Crystal record: Mn2CoPd3 (Cmmm)

This crystal was built from Mn2PtNi3 (P2/m; itself made from NiMn by substitution) by replacing Pt by Pd, then replacing Pd by Co, then replacing Ni by Pd.

PBEsol: plane-wave DFT (VASP), gave the structure
SevenNet-l3i5: machine-learned potential, relaxed for itself
r2SCAN: meta-GGA DFT (Quantum ESPRESSO), at the PBEsol geometry

Computing times, on virtual CPUs of a shared AMD EPYC server
Method | k-points | One run
PBEsol (VASP) | 11×11×10 | not given
r2SCAN (Quantum ESPRESSO) | 11×11×10 | 36 min on 16 CPUs
SevenNet-l3i5 | n/a | under 1 s on 1 CPU
PBEsol+DMFT (w2dynamics) | 10×10×10 | not given
One run is the wall time to compute the 6-atom cell from scratch, at fixed geometry with those k-points, plus any analysis of its bands, orbitals and charges, which differs between methods. DMFT's k-points and times are for primitive cells, which can have fewer atoms, and one run covers its bands and all the iterations of its loop.

The formation energy's elemental references include antiferromagnetic fcc Mn. The density of states is a broadened average over interpolated bands, and can be 20% or more from the value at the Fermi level itself. The spins were started parallel, and another order may lie lower.

The crystal is orthorhombic (Cmmm). Its primitive cell in fractional coordinates:
a, b, c = 6.104, 6.104, 3.668 Å; α, β, γ = 90°, 90°, 143.29°
Mn 0.1592 0.8408 0
Mn 0.8408 0.1592 0
Pd 0 0 0.5
Pd 0.3346 0.6654 0.5
Pd 0.6654 0.3346 0.5
Co 0.5 0.5 0

At 0 K, SevenNet-l3i5 finds no imaginary vibration in a supercell of 48 atoms.

Formation energy (eV/atom): PBEsol gives −0.039, SevenNet-l3i5 gives −0.131
Spin moment per atom (μB): PBEsol gives 1.70, r2SCAN gives 1.84
Volume per atom (Å³): PBEsol gives 13.61, SevenNet-l3i5 gives 14.46
Bulk modulus (GPa): SevenNet-l3i5 gives 117
Density of states at E_F (states/eV per atom): PBEsol gives 0.89, r2SCAN gives 0.64

It has no band gap in PBEsol, and the states at the Fermi level are mainly Co d, Pd d and Mn d. Dynamical mean-field theory (PBEsol+DMFT in w2dynamics; U = 7.3 eV and J = 0.88 eV on Co d; U = 6 eV and J = 0.76 eV on Mn d; U = 5.1 eV and J = 0.7 eV on Pd d) describes the paramagnet at 600 K. Such results depend on U and J. The paramagnet is a bad metal, in which d electrons of Mn scatter too strongly to form quasiparticles, so it has no mass enhancement. It has unscreened d moments of up to 3.9 μB.